Relaxed structures: Cu4PbP10

In Cu4PbP10, every Cu atom was replaced by Ag or Au. Each began in the structure of Cu4PbP10, and the atoms and the lattice relaxed within its symmetry.

Ag4PbP10 (R3m), held on the lattice of Cu4PbP10, relaxed in PBEsol:
{"group": "R3m", "cell": {"a": 7.29, "c": 17.781}, "sites": [["Ag", "3a", 0, 0, 0.0029], ["Ag", "9b", 0.1985, 0.397, 0.2016], ["P", "3a", 0, 0, 0.8715], ["P", "9b", 0.0099, 0.5049, 0.5025], ["P", "9b", 0.0137, 0.5069, 0.3823], ["P", "9b", 0.1805, 0.3611, 0.3338], ["Pb", "3a", 0, 0, 0.4098]]}
